Relaxed structures from a DFT study of As on F's site in MgF2 (P42/mnm)

They can include metastable forms and reference structures, such as a clean host or a free molecule. Learned potentials proposed many of the starting structures, and made any amorphous part.

A periodic cell (AsF51Mg26, charge +3, atomic moments summing to 0.6 μB), relaxed in r2SCAN:
78
Lattice="9.2388 0 -3.0447 0 4.6194 -9.1341 4.6194 9.2388 0" pbc="T T T"
F 10.136 8.243 -10.667
F 8.374 10.103 -10.68
Mg 6.763 6.985 -10.564
Mg 11.364 11.606 -10.608
F 10.025 12.996 -10.638
F 8.367 5.759 -10.434
F 12.414 12.521 -9.187
Mg 9.285 4.595 -9.058
Mg 4.597 4.672 -9.099
F 10.699 6.02 -9.143
F 5.957 6.078 -9.079
F 3.128 7.847 -9.114
F 7.716 7.943 -9.135
Mg 4.648 9.101 -9.112
Mg 9.239 9.204 -9.109
F 10.661 10.589 -9.133
F 6.097 10.661 -9.133
Mg 4.639 11.885 -9.114
F 7.817 12.523 -9.134
F 3.861 10.43 -7.789
F 5.476 12.904 -7.669
F 5.473 3.724 -7.606
F 3.66 5.595 -7.621
F 8.352 5.576 -7.615
Mg 6.946 6.959 -7.572
Mg 11.529 6.987 -7.561
F 5.458 8.338 -7.562
F 10.09 8.291 -7.591
F 8.369 10.182 -7.632
F 13.023 10.263 -7.594
Mg 11.544 11.589 -7.628
Mg 7.123 11.62 -7.54
Mg 2.455 7.079 -7.425
F 7.731 3.309 -6.079
Mg 9.18 4.636 -6.076
Mg 4.633 4.711 -6.076
F 6.047 6.044 -6.083
F 10.653 5.976 -6.065
F 7.819 7.887 -6.077
Mg 9.195 9.271 -6.093
Mg 4.682 9.362 -6.053
F 10.611 10.639 -6.143
F 6.08 10.719 -6.125
F 3.221 3.35 -6.035
F 12.425 7.903 -6.011
F 3.208 8.044 -5.99
F 8.36 1.141 -4.766
Mg 6.721 2.376 -4.667
Mg 2.314 2.374 -4.561
F 3.75 5.695 -4.576
Mg 6.942 6.962 -4.572
Mg 11.358 6.993 -4.585
F 5.554 8.367 -4.581
F 10.05 8.384 -4.564
F 8.364 10.283 -4.563
F 0.861 3.68 -4.513
F 10.129 3.652 -4.546
F 5.524 3.838 -4.499
F 8.321 5.507 -4.498
As 9.184 1.123 -3.05
F 3.218 3.427 -3.09
Mg 4.601 4.824 -3.056
F 7.832 7.929 -3.067
Mg 4.668 9.22 -3.096
F 1.478 1.4 -2.989
F 6.044 1.453 -3.031
F 8.093 2.844 -3.036
Mg 9.303 4.632 -3.043
F 10.656 5.994 -3.029
F 6.051 6.114 -2.986
F 12.169 7.97 -3.025
Mg 9.196 9.328 -3.046
Mg 2.435 2.475 -1.658
F 5.454 3.773 -1.579
Mg 7.117 6.963 -1.569
F 3.689 1.019 -1.478
F 5.467 8.298 -1.425
F 3.839 5.81 -1.32

A periodic cell (AsF51Mg26, charge +4), relaxed in HSE06:
78
Lattice="9.2388 0 -3.0447 0 4.6194 -9.1341 4.6194 9.2388 0" pbc="T T T"
F 8.355 5.689 -10.823
F 10.069 8.02 -10.837
F 8.428 10.102 -10.652
F 10.069 12.934 -10.656
Mg 6.652 6.936 -10.565
Mg 11.443 11.589 -10.62
F 7.737 7.861 -9.221
F 10.72 10.504 -9.178
F 12.44 12.511 -9.188
Mg 9.339 4.549 -9.139
Mg 4.653 4.572 -9.097
F 6 5.987 -9.076
F 3.156 7.822 -9.114
Mg 4.659 9.137 -9.103
Mg 9.227 9.181 -9.089
F 6.109 10.641 -9.146
Mg 4.701 11.951 -9.137
F 7.852 12.473 -9.137
F 3.896 10.428 -7.784
F 8.38 5.558 -7.723
F 5.536 12.888 -7.677
F 5.521 3.647 -7.586
F 3.722 5.538 -7.638
Mg 6.956 6.929 -7.598
Mg 11.527 6.965 -7.556
F 10.063 8.228 -7.612
F 5.445 8.289 -7.576
F 8.371 10.144 -7.632
Mg 11.59 11.525 -7.647
F 13.088 10.244 -7.546
Mg 7.134 11.598 -7.541
Mg 2.605 7.041 -7.407
Mg 9.141 4.638 -6.182
F 1.469 6.02 -6.171
F 10.652 10.546 -6.179
Mg 4.657 4.67 -6.086
F 6.088 5.991 -6.104
F 7.816 7.85 -6.104
Mg 9.188 9.225 -6.096
F 6.114 10.678 -6.118
F 7.784 3.209 -6.027
F 3.241 3.317 -6.035
F 10.684 5.911 -6.044
F 12.433 7.919 -6.026
F 3.197 8.07 -5.977
Mg 4.718 9.34 -6.034
Mg 6.618 2.319 -4.709
Mg 2.32 2.347 -4.571
F 8.383 5.49 -4.582
F 3.771 5.708 -4.61
Mg 6.949 6.937 -4.596
Mg 11.421 7 -4.598
F 5.577 8.338 -4.563
F 10.07 8.346 -4.583
F 0.866 3.661 -4.539
F 5.513 3.819 -4.503
F 8.384 10.255 -4.547
F 8.362 1.079 -4.39
F 10.061 3.375 -4.336
F 6.022 1.459 -3.053
F 3.19 3.464 -3.116
Mg 4.605 4.843 -3.071
Mg 9.299 4.804 -3.065
F 10.749 5.964 -3.05
F 7.886 7.853 -3.091
Mg 4.72 9.188 -3.056
Mg 9.231 9.259 -3.057
As 9.346 1.764 -3.044
F 8.024 3.036 -3.029
F 6.133 6.031 -3.009
F 12.22 7.986 -3.039
F 1.493 1.405 -2.926
Mg 2.601 2.434 -1.683
F 5.386 3.733 -1.575
Mg 7.126 6.955 -1.576
F 3.765 0.959 -1.48
F 5.535 8.262 -1.469
F 3.875 5.821 -1.345

A periodic cell (AsF51Mg26, charge +3, net moment 1 μB), relaxed in HSE06:
78
Lattice="9.2388 0 -3.0447 0 4.6194 -9.1341 4.6194 9.2388 0" pbc="T T T"
Mg 6.815 6.951 -10.673
F 8.253 10.097 -10.664
Mg 11.423 11.415 -10.675
F 10.188 12.953 -10.71
F 8.173 5.427 -10.618
F 10.067 8.252 -10.644
Mg 4.655 4.438 -9.194
F 10.386 6.125 -9.192
F 3.384 7.753 -9.169
F 7.864 7.778 -9.197
Mg 4.591 9.43 -9.227
F 7.896 12.345 -9.158
F 12.424 12.271 -9.18
Mg 9.087 4.417 -9.115
Mg 9.105 9.314 -9.068
F 10.543 10.598 -9.125
F 5.939 10.773 -9.147
F 5.783 6.171 -8.977
As 1.48 6.601 -7.838
F 0.95 3.894 -7.656
F 10.15 8.335 -7.656
F 5.575 8.435 -7.651
F 5.603 3.705 -7.635
F 3.625 5.254 -7.644
F 8.271 5.405 -7.642
Mg 7.155 6.945 -7.624
Mg 4.362 6.974 -7.615
F 3.615 10.044 -7.633
F 8.211 10.085 -7.558
Mg 11.52 11.482 -7.585
Mg 6.92 11.582 -7.632
F 12.891 10.105 -7.546
F 5.78 6.188 -6.314
F 10.602 6.014 -6.176
F 3.25 3.141 -6.112
F 7.879 3.146 -6.089
Mg 4.659 4.441 -6.071
Mg 9.26 4.545 -6.106
F 3.389 7.779 -6.125
F 7.872 7.797 -6.084
Mg 9.242 9.239 -6.069
F 10.582 10.664 -6.063
F 5.916 10.774 -6.144
Mg 4.592 9.407 -6.03
F 3.685 5.524 -4.685
F 8.211 5.494 -4.688
Mg 2.306 2.284 -4.618
Mg 6.927 2.289 -4.561
F 0.932 3.717 -4.611
F 5.641 3.791 -4.56
Mg 11.438 6.87 -4.607
Mg 6.893 6.999 -4.581
F 10.149 8.331 -4.57
F 5.56 8.436 -4.585
F 8.267 10.098 -4.573
F 8.33 0.902 -4.489
F 10.187 3.649 -4.471
Mg 2.397 7.017 -4.526
F 3.309 3.253 -3.2
Mg 4.634 4.697 -3.112
Mg 9.046 4.695 -3.139
F 10.515 5.946 -3.074
F 5.96 6.124 -3.075
F 7.853 7.81 -3.051
Mg 9.207 9.232 -3.07
F 5.944 1.431 -3.036
F 1.419 1.477 -3.018
F 7.86 3.158 -3.012
F 12.394 7.623 -3.046
F 3.262 7.831 -2.987
Mg 13.598 9.042 -3.048
Mg 4.655 9.277 -2.998
Mg 2.505 2.449 -1.704
F 3.597 5.478 -1.607
F 3.651 0.874 -1.464
F 5.523 3.805 -1.536
Mg 6.905 6.97 -1.548
F 5.577 8.457 -1.427

A periodic cell (AsF51Mg26, charge +2), relaxed in HSE06:
78
Lattice="9.2388 0 -3.0447 0 4.6194 -9.1341 4.6194 9.2388 0" pbc="T T T"
F 10.401 13.094 -10.813
F 10.215 8.253 -10.686
Mg 6.914 7.104 -10.553
F 8.335 10.011 -10.644
Mg 11.549 11.378 -10.644
F 8.075 5.517 -10.471
F 10.63 6.061 -9.191
F 7.993 12.414 -9.185
F 12.543 12.383 -9.214
Mg 9.212 4.646 -9.088
Mg 4.714 4.657 -9.146
As 0.796 5.079 -9.15
F 5.954 6.159 -9.105
F 3.268 7.778 -9.141
F 7.907 7.836 -9.069
Mg 9.314 9.175 -9.116
Mg 4.664 9.259 -9.118
F 10.606 10.649 -9.136
F 6.023 10.724 -9.127
F 1.187 3.919 -7.722
Mg 11.574 11.557 -7.651
F 5.616 3.777 -7.65
F 3.717 5.508 -7.633
F 8.316 5.513 -7.589
Mg 6.971 6.951 -7.56
F 10.249 8.35 -7.573
F 5.611 8.383 -7.604
F 3.678 10.011 -7.593
F 8.367 10.075 -7.621
F 12.954 10.142 -7.643
Mg 7.082 11.502 -7.633
Mg 2.496 7.014 -7.525
F 7.881 3.228 -6.157
F 3.299 3.194 -6.114
Mg 4.645 4.643 -6.113
Mg 9.249 4.607 -6.089
F 10.602 6.026 -6.099
F 6.009 6.077 -6.076
Mg 4.706 9.254 -6.077
Mg 9.303 9.251 -6.087
F 6.019 10.729 -6.15
F 10.561 10.759 -6.125
F 3.324 7.83 -6.006
F 7.96 7.799 -6.024
F 12.691 10.132 -4.766
Mg 6.898 2.477 -4.674
Mg 2.318 2.324 -4.609
F 10.191 3.649 -4.557
F 0.949 3.744 -4.588
F 5.581 3.833 -4.563
F 3.685 5.513 -4.594
Mg 11.528 6.767 -4.584
Mg 6.951 6.91 -4.557
F 8.317 10.113 -4.585
F 8.297 5.436 -4.546
Mg 2.337 6.915 -4.549
F 5.625 8.396 -4.534
F 10.396 8.468 -4.425
F 6.047 1.438 -3.053
F 3.317 3.2 -3.132
Mg 4.625 4.692 -3.074
Mg 9.123 9.246 -3.062
Mg 4.591 9.254 -3.097
F 1.408 1.433 -3.002
F 7.903 3.096 -3.049
Mg 9.246 4.547 -3.049
F 10.563 5.975 -3.041
F 5.987 6.117 -2.998
F 12.509 7.526 -3.049
F 3.311 7.741 -2.979
F 7.93 7.749 -3.025
Mg 12.071 9.329 -3.045
Mg 2.465 2.408 -1.609
F 3.738 0.899 -1.527
F 5.564 3.812 -1.545
F 3.649 5.396 -1.521
Mg 7.045 6.836 -1.511
F 5.794 8.526 -1.439

A periodic cell (AsF51Mg26, charge +1, net moment 1 μB), relaxed in HSE06:
78
Lattice="9.2388 0 -3.0447 0 4.6194 -9.1341 4.6194 9.2388 0" pbc="T T T"
F 10.181 8.203 -10.695
F 8.352 10.036 -10.658
F 10.249 12.977 -10.695
Mg 11.54 11.431 -10.626
Mg 6.883 7.078 -10.542
F 8.106 5.56 -10.398
As 1.058 5.307 -9.289
F 10.682 6.05 -9.172
F 6.047 10.669 -9.154
F 12.449 12.418 -9.156
Mg 4.68 4.644 -9.14
Mg 9.276 4.582 -9.113
F 5.952 6.129 -9.093
F 3.265 7.838 -9.132
F 7.847 7.874 -9.069
Mg 9.285 9.18 -9.117
Mg 4.66 9.275 -9.111
F 10.629 10.592 -9.133
F 7.925 12.446 -9.143
F 5.584 3.753 -7.636
F 8.349 5.524 -7.603
F 3.78 5.55 -7.595
Mg 6.958 6.923 -7.564
F 5.559 8.337 -7.6
F 10.199 8.33 -7.576
F 3.719 10.09 -7.586
F 8.346 10.111 -7.636
F 12.963 10.156 -7.635
Mg 6.985 11.526 -7.592
Mg 11.553 11.548 -7.643
Mg 2.521 7.014 -7.518
F 5.586 12.795 -7.377
F 3.324 3.182 -6.085
F 7.843 3.239 -6.132
Mg 4.652 4.622 -6.097
Mg 9.244 4.606 -6.099
F 6.043 6.028 -6.058
F 10.627 6.004 -6.105
Mg 4.701 9.255 -6.067
Mg 9.248 9.255 -6.092
F 6.129 10.565 -6.063
F 10.527 10.753 -6.14
F 7.892 7.821 -6.044
F 3.29 7.878 -6.001
F 12.624 10.087 -4.846
Mg 6.862 2.434 -4.677
Mg 2.346 2.323 -4.6
F 10.195 3.694 -4.579
F 3.72 5.548 -4.595
Mg 11.501 6.818 -4.585
F 0.946 3.71 -4.539
F 5.562 3.801 -4.525
F 8.315 5.458 -4.544
Mg 2.327 6.923 -4.546
Mg 6.956 6.912 -4.548
F 5.585 8.337 -4.531
F 10.237 8.357 -4.55
F 8.382 10.146 -4.533
F 1.433 1.438 -3.068
F 7.869 3.095 -3.053
F 3.299 3.26 -3.121
Mg 9.253 4.543 -3.055
Mg 4.614 4.722 -3.055
F 12.408 7.659 -3.052
Mg 9.217 9.191 -3.058
Mg 4.622 9.261 -3.094
Mg 7.863 0.259 -3.016
F 6.172 1.299 -3.038
F 10.601 5.954 -3.028
F 6.012 6.097 -2.986
F 3.309 7.749 -2.996
F 7.921 7.763 -3.028
F 3.824 0.952 -1.577
Mg 2.469 2.416 -1.615
F 5.522 3.774 -1.551
F 3.676 5.477 -1.5
Mg 7.043 6.872 -1.495
F 5.824 8.563 -1.516

A periodic cell (AsF51Mg26, net moment 2 μB), relaxed in HSE06:
78
Lattice="9.2388 0 -3.0447 0 4.6194 -9.1341 4.6194 9.2388 0" pbc="T T T"
Mg 6.905 6.901 -10.659
F 8.318 10.129 -10.652
F 8.092 5.332 -10.608
F 10.25 8.447 -10.591
Mg 11.431 11.438 -10.593
F 10.112 12.927 -10.634
Mg 9.227 4.611 -9.159
F 10.673 6.056 -9.156
F 7.86 7.805 -9.161
Mg 4.624 4.677 -9.129
As 1.256 5.945 -9.135
F 5.985 6.082 -9.113
F 3.406 7.982 -9.141
Mg 9.209 9.23 -9.113
Mg 4.722 9.34 -9.13
F 10.59 10.625 -9.051
F 6.089 10.666 -9.136
F 12.419 12.401 -9.119
F 7.828 12.53 -9.134
F 5.539 3.739 -7.616
F 8.303 5.509 -7.637
F 3.822 5.643 -7.559
Mg 6.938 6.941 -7.611
Mg 11.54 6.923 -7.607
F 10.133 8.324 -7.607
F 5.576 8.383 -7.581
F 3.705 10.127 -7.569
F 8.307 10.15 -7.611
F 12.985 10.183 -7.572
Mg 6.952 11.588 -7.611
Mg 11.549 11.555 -7.587
F 5.365 12.749 -7.57
Mg 2.58 7.199 -7.519
F 10.59 5.995 -6.158
F 7.862 3.182 -6.059
F 3.228 3.271 -6.116
Mg 4.662 4.641 -6.085
Mg 9.208 4.604 -6.126
F 6.057 6.044 -6.077
F 7.863 7.84 -6.099
Mg 9.239 9.248 -6.095
F 6.084 10.644 -6.088
F 10.586 10.674 -6.106
Mg 4.693 9.307 -6.037
F 3.307 7.928 -5.943
Mg 2.323 2.323 -4.595
Mg 6.912 2.274 -4.576
F 0.904 3.706 -4.596
F 5.594 3.744 -4.585
F 10.254 3.825 -4.641
F 8.326 5.503 -4.577
F 3.757 5.574 -4.585
Mg 11.438 6.811 -4.618
Mg 6.972 6.951 -4.571
F 10.119 8.297 -4.582
F 12.721 9.951 -4.623
F 8.343 10.157 -4.574
F 5.59 8.368 -4.534
F 3.323 3.308 -3.201
F 5.998 1.41 -3.061
Mg 4.704 4.695 -3.084
F 6.097 6.027 -3.065
Mg 9.257 9.232 -3.056
F 1.456 1.453 -3.034
F 7.872 3.154 -3.047
Mg 9.23 4.56 -3.05
F 10.539 5.959 -3.041
F 12.248 7.58 -3.039
F 3.181 7.785 -3.042
F 7.848 7.87 -3.03
Mg 13.494 8.874 -3.049
Mg 4.626 9.231 -3.021
F 3.824 1.014 -1.572
Mg 2.581 2.574 -1.629
F 5.58 3.758 -1.552
F 3.714 5.51 -1.559
F 5.378 8.126 -1.567
Mg 6.961 6.952 -1.53

A periodic cell (AsF51Mg26, charge -1, net moment 1 μB), relaxed in HSE06:
78
Lattice="9.2388 0 -3.0447 0 4.6194 -9.1341 4.6194 9.2388 0" pbc="T T T"
Mg 6.935 6.921 -10.669
F 8.348 10.133 -10.631
Mg 11.462 11.445 -10.597
F 10.144 12.938 -10.64
F 7.986 5.244 -10.503
F 10.451 8.628 -10.404
Mg 9.231 4.604 -9.167
F 7.907 7.8 -9.152
Mg 4.627 4.649 -9.132
F 5.947 6.111 -9.104
F 10.638 6.059 -9.142
F 3.432 7.851 -9.106
Mg 4.676 9.297 -9.119
Mg 9.239 9.28 -9.084
F 6.048 10.668 -9.139
F 12.509 12.333 -9.096
F 7.862 12.462 -9.126
F 10.539 10.761 -9.012
F 5.586 3.787 -7.61
F 3.711 5.532 -7.602
F 8.281 5.481 -7.639
Mg 6.943 6.938 -7.622
Mg 2.448 7.065 -7.579
F 5.627 8.409 -7.583
F 10.209 8.397 -7.592
F 3.709 10.11 -7.571
F 8.281 10.117 -7.578
F 12.94 10.103 -7.595
Mg 6.94 11.565 -7.61
Mg 11.572 11.565 -7.561
F 5.461 12.851 -7.612
F 10.532 6.142 -6.206
F 3.231 3.222 -6.118
Mg 4.623 4.639 -6.101
Mg 9.254 4.646 -6.143
F 6.021 6.06 -6.086
F 7.896 7.807 -6.103
Mg 9.273 9.239 -6.074
Mg 4.678 9.26 -6.055
F 6.035 10.663 -6.08
F 10.565 10.722 -6.095
F 7.926 3.17 -6.049
F 3.38 7.79 -6.026
F 10.501 4.032 -4.835
F 5.535 3.709 -4.659
F 12.603 9.83 -4.742
Mg 2.332 2.315 -4.577
F 0.948 3.739 -4.614
F 3.711 5.491 -4.565
F 8.357 5.498 -4.591
Mg 11.475 6.801 -4.618
Mg 2.335 6.934 -4.592
Mg 6.983 6.916 -4.574
F 10.155 8.304 -4.562
F 8.321 10.109 -4.572
Mg 6.965 2.292 -4.535
F 5.616 8.36 -4.548
F 1.417 1.437 -3.061
As 9.832 1.954 -3.087
F 3.384 3.167 -3.143
Mg 4.729 4.602 -3.071
F 6.053 6.036 -3.063
F 3.284 7.7 -3.07
Mg 13.633 8.942 -3.064
F 5.991 1.406 -3.047
F 7.445 3.524 -3.031
Mg 9.264 4.486 -3.045
F 10.548 5.988 -3.036
F 12.363 7.589 -3.041
F 7.872 7.827 -3.041
Mg 4.633 9.209 -3.03
Mg 9.259 9.224 -3.044
Mg 2.492 2.466 -1.566
F 3.721 5.482 -1.557
F 3.734 0.913 -1.54
F 5.521 3.718 -1.469
Mg 6.975 6.922 -1.532
F 5.492 8.223 -1.539

A periodic cell (AsF51Mg26, charge -2), relaxed in HSE06:
78
Lattice="9.2388 0 -3.0447 0 4.6194 -9.1341 4.6194 9.2388 0" pbc="T T T"
Mg 7.095 6.912 -10.71
F 8.356 10.152 -10.614
Mg 11.478 11.456 -10.588
F 10.132 12.946 -10.638
F 7.896 5.094 -10.465
F 10.553 8.77 -10.369
Mg 9.242 4.598 -9.181
Mg 4.617 4.683 -9.138
F 10.644 6.03 -9.065
F 5.964 6.116 -9.108
F 3.367 7.807 -9.107
F 7.945 7.808 -9.122
Mg 4.652 9.233 -9.122
Mg 9.269 9.299 -9.081
F 6.049 10.63 -9.142
F 12.56 12.276 -9.063
F 7.861 12.456 -9.125
F 10.512 10.832 -8.989
F 5.593 3.818 -7.617
F 3.668 5.523 -7.607
F 8.284 5.474 -7.643
Mg 6.947 6.934 -7.632
Mg 2.291 7.039 -7.589
F 5.623 8.393 -7.577
F 10.255 8.422 -7.596
F 3.724 10.108 -7.58
F 8.296 10.114 -7.568
F 12.916 10.067 -7.592
Mg 6.932 11.543 -7.624
F 5.479 12.85 -7.624
Mg 11.571 11.575 -7.542
F 10.515 6.205 -6.223
F 3.23 3.212 -6.139
F 7.953 3.189 -6.075
Mg 4.616 4.641 -6.108
Mg 9.284 4.666 -6.146
F 6.023 6.062 -6.089
F 3.378 7.75 -6.057
F 7.903 7.814 -6.11
Mg 4.657 9.242 -6.06
Mg 9.313 9.236 -6.07
F 6.035 10.648 -6.086
F 10.589 10.73 -6.087
F 10.586 4.167 -4.855
F 12.524 9.705 -4.771
F 5.531 3.668 -4.702
Mg 2.359 2.316 -4.593
F 0.97 3.741 -4.613
F 8.368 5.529 -4.612
Mg 11.506 6.779 -4.62
Mg 2.378 6.925 -4.591
Mg 6.983 6.924 -4.577
F 5.605 8.347 -4.56
F 8.344 10.107 -4.587
Mg 7.111 2.287 -4.499
F 3.727 5.449 -4.547
F 10.159 8.295 -4.548
F 1.415 1.405 -3.155
As 9.666 2.013 -3.074
F 3.379 3.125 -3.117
Mg 4.794 4.516 -3.059
F 6.045 6.045 -3.068
F 3.339 7.645 -3.081
Mg 13.625 8.991 -3.061
F 6.024 1.426 -3.045
F 7.335 3.675 -3.048
Mg 9.272 4.517 -3.044
F 10.536 6.042 -3.031
F 12.41 7.563 -3.042
F 7.871 7.835 -3.043
Mg 4.638 9.208 -3.013
Mg 9.272 9.252 -3.038
Mg 2.325 2.429 -1.566
F 3.762 5.459 -1.561
F 3.687 0.902 -1.541
Mg 6.965 6.919 -1.531
F 5.511 8.235 -1.522
F 5.543 3.662 -1.425

A periodic cell (AsF51Mg26, charge +4), relaxed in DD-RSH-CAM:
78
Lattice="9.2388 0 -3.0447 0 4.6194 -9.1341 4.6194 9.2388 0" pbc="T T T"
F 8.31 5.691 -10.884
F 10.12 8.135 -10.772
F 8.421 10.094 -10.667
F 10.096 12.996 -10.655
Mg 11.445 11.623 -10.619
Mg 6.604 6.958 -10.537
F 10.684 6.018 -9.219
F 7.755 7.812 -9.22
F 10.701 10.562 -9.183
F 6.099 10.664 -9.152
F 12.462 12.484 -9.171
Mg 9.368 4.499 -9.086
Mg 4.632 4.582 -9.097
F 5.971 6.01 -9.065
F 3.163 7.796 -9.116
Mg 4.629 9.139 -9.1
Mg 9.242 9.176 -9.116
Mg 4.706 11.935 -9.134
F 7.856 12.454 -9.142
F 3.89 10.431 -7.814
F 8.38 5.501 -7.692
Mg 11.58 11.521 -7.651
F 5.515 12.841 -7.651
F 5.517 3.682 -7.591
F 3.702 5.544 -7.633
Mg 6.965 6.906 -7.594
Mg 11.529 6.966 -7.562
F 5.475 8.33 -7.594
F 10.097 8.26 -7.631
F 8.361 10.102 -7.645
F 13.078 10.196 -7.561
Mg 7.138 11.563 -7.548
Mg 2.566 7.048 -7.411
F 10.618 10.575 -6.192
F 3.245 3.291 -6.055
Mg 9.157 4.618 -6.14
Mg 4.633 4.692 -6.097
F 6.072 6.013 -6.099
F 7.852 7.804 -6.108
Mg 9.196 9.206 -6.113
F 6.115 10.682 -6.102
F 7.772 3.183 -6.025
F 10.665 5.963 -6.043
F 3.246 8.009 -5.986
Mg 4.74 9.317 -6.039
Mg 6.557 2.349 -4.739
Mg 2.348 2.336 -4.571
F 8.392 5.465 -4.555
F 3.735 5.67 -4.593
Mg 6.973 6.918 -4.597
Mg 11.427 7.023 -4.602
F 5.615 8.338 -4.582
F 10.098 8.39 -4.582
F 8.382 10.225 -4.56
F 0.902 3.662 -4.499
F 5.489 3.848 -4.528
F 10.094 3.442 -4.359
F 8.333 1.107 -4.329
F 6.01 1.535 -3.058
F 3.23 3.407 -3.107
Mg 4.603 4.836 -3.07
F 7.897 7.836 -3.081
Mg 4.746 9.145 -3.096
Mg 9.225 9.266 -3.06
As 9.265 1.744 -3.033
F 8.093 3.046 -3
Mg 9.356 4.806 -3.049
F 10.721 6.043 -3.049
F 6.114 6.051 -3.025
F 3.209 7.902 -2.992
F 12.242 7.956 -3.044
F 1.481 1.398 -2.933
Mg 2.566 2.431 -1.683
F 5.395 3.774 -1.555
Mg 7.123 6.933 -1.581
F 3.756 0.964 -1.496
F 5.511 8.223 -1.487
F 3.867 5.813 -1.34

A periodic cell (AsF51Mg26, charge +3, net moment 1 μB), relaxed in DD-RSH-CAM:
78
Lattice="9.2388 0 -3.0447 0 4.6194 -9.1341 4.6194 9.2388 0" pbc="T T T"
Mg 6.815 6.966 -10.677
F 8.278 10.103 -10.663
Mg 11.415 11.406 -10.669
F 10.151 12.929 -10.696
F 8.174 5.426 -10.613
F 10.022 8.219 -10.624
Mg 4.644 4.431 -9.185
F 10.387 6.125 -9.234
F 3.44 7.769 -9.192
F 7.842 7.785 -9.185
Mg 4.608 9.43 -9.23
F 12.379 12.277 -9.168
F 7.855 12.372 -9.152
Mg 9.059 4.393 -9.117
Mg 9.098 9.317 -9.056
F 10.556 10.572 -9.129
F 5.974 10.747 -9.148
F 5.794 6.178 -8.966
As 1.436 6.617 -7.83
F 0.883 3.841 -7.651
F 10.142 8.329 -7.654
F 5.575 3.668 -7.63
F 3.685 5.263 -7.643
F 8.295 5.413 -7.65
Mg 7.151 6.929 -7.622
Mg 4.365 6.979 -7.629
F 5.546 8.43 -7.648
F 3.646 10.068 -7.631
F 8.244 10.106 -7.554
F 12.915 10.119 -7.553
Mg 11.513 11.469 -7.579
Mg 6.915 11.572 -7.627
F 5.783 6.197 -6.339
F 10.628 6.011 -6.173
F 3.218 3.163 -6.115
F 7.863 3.152 -6.087
Mg 4.645 4.442 -6.08
Mg 9.261 4.547 -6.115
F 3.418 7.775 -6.124
F 7.851 7.806 -6.093
Mg 9.243 9.237 -6.064
F 10.611 10.638 -6.058
F 5.953 10.747 -6.131
Mg 4.608 9.407 -6.028
F 3.709 5.538 -4.676
F 8.237 5.511 -4.695
Mg 2.313 2.29 -4.615
Mg 6.924 2.291 -4.563
F 0.9 3.7 -4.616
F 5.609 3.773 -4.575
Mg 11.438 6.865 -4.605
Mg 6.905 7.022 -4.575
F 10.122 8.312 -4.569
F 5.549 8.434 -4.57
F 8.295 10.11 -4.569
F 8.334 0.898 -4.483
F 10.191 3.663 -4.479
Mg 2.416 7.027 -4.513
F 3.299 3.275 -3.203
Mg 9.039 4.711 -3.152
Mg 4.645 4.702 -3.117
F 10.525 5.932 -3.068
F 6 6.109 -3.087
Mg 13.566 9.013 -3.05
Mg 9.216 9.23 -3.066
F 5.97 1.424 -3.032
F 1.449 1.481 -3.01
F 7.845 3.178 -3.022
F 12.339 7.635 -3.041
F 3.241 7.847 -2.987
F 7.835 7.825 -3.041
Mg 4.654 9.29 -2.997
Mg 2.534 2.465 -1.709
F 5.527 3.813 -1.553
F 3.638 5.507 -1.604
F 3.685 0.889 -1.474
Mg 6.903 6.969 -1.543
F 5.527 8.421 -1.436

A periodic cell (AsF51Mg26, charge +1, net moment 1 μB), relaxed in DD-RSH-CAM:
78
Lattice="9.2388 0 -3.0447 0 4.6194 -9.1341 4.6194 9.2388 0" pbc="T T T"
F 10.189 8.221 -10.688
F 8.37 10.032 -10.654
F 10.207 12.962 -10.682
Mg 11.522 11.43 -10.623
Mg 6.881 7.069 -10.536
F 8.115 5.558 -10.413
As 1.108 5.226 -9.331
F 10.698 6.066 -9.17
F 6.061 10.671 -9.155
F 12.421 12.418 -9.155
Mg 9.267 4.579 -9.096
Mg 4.672 4.651 -9.139
F 5.967 6.123 -9.087
F 3.252 7.832 -9.132
F 7.842 7.867 -9.072
Mg 9.283 9.179 -9.112
Mg 4.657 9.278 -9.116
F 10.631 10.591 -9.131
F 7.908 12.441 -9.146
F 5.557 3.757 -7.634
F 8.353 5.524 -7.597
F 3.78 5.563 -7.588
Mg 6.954 6.926 -7.563
F 5.547 8.347 -7.606
F 10.184 8.327 -7.578
F 3.727 10.1 -7.596
F 8.357 10.106 -7.632
F 12.969 10.165 -7.648
Mg 6.991 11.518 -7.576
Mg 11.54 11.557 -7.646
Mg 2.527 7.04 -7.498
F 0.993 3.534 -7.278
F 3.332 3.175 -6.072
F 7.827 3.243 -6.135
Mg 4.646 4.63 -6.094
Mg 9.244 4.608 -6.095
F 6.05 6.033 -6.059
F 10.637 6.006 -6.103
Mg 4.705 9.264 -6.075
Mg 9.245 9.254 -6.091
F 10.548 10.744 -6.144
F 7.872 7.821 -6.048
F 3.293 7.885 -5.993
F 6.147 10.552 -6.049
F 12.648 10.109 -4.84
Mg 6.859 2.434 -4.683
Mg 2.348 2.328 -4.599
F 10.187 3.694 -4.578
F 3.734 5.551 -4.584
Mg 11.494 6.819 -4.586
F 10.205 8.344 -4.558
F 0.936 3.719 -4.524
F 5.551 3.796 -4.532
F 8.328 5.457 -4.546
Mg 2.329 6.925 -4.543
Mg 6.953 6.915 -4.55
F 5.564 8.341 -4.536
F 8.396 10.14 -4.532
F 1.436 1.452 -3.082
F 7.855 3.099 -3.05
F 3.296 3.267 -3.121
Mg 9.258 4.541 -3.055
Mg 4.623 4.716 -3.053
Mg 9.218 9.178 -3.059
Mg 4.605 9.276 -3.123
Mg 7.871 0.271 -3.024
F 6.201 1.28 -3.043
F 10.612 5.939 -3.032
F 6.039 6.076 -2.991
F 12.328 7.685 -3.048
F 3.278 7.77 -3.001
F 7.914 7.754 -3.033
F 3.844 0.956 -1.589
Mg 2.476 2.423 -1.633
F 5.836 8.567 -1.572
F 5.519 3.771 -1.542
F 3.698 5.495 -1.503
Mg 7.061 6.852 -1.502
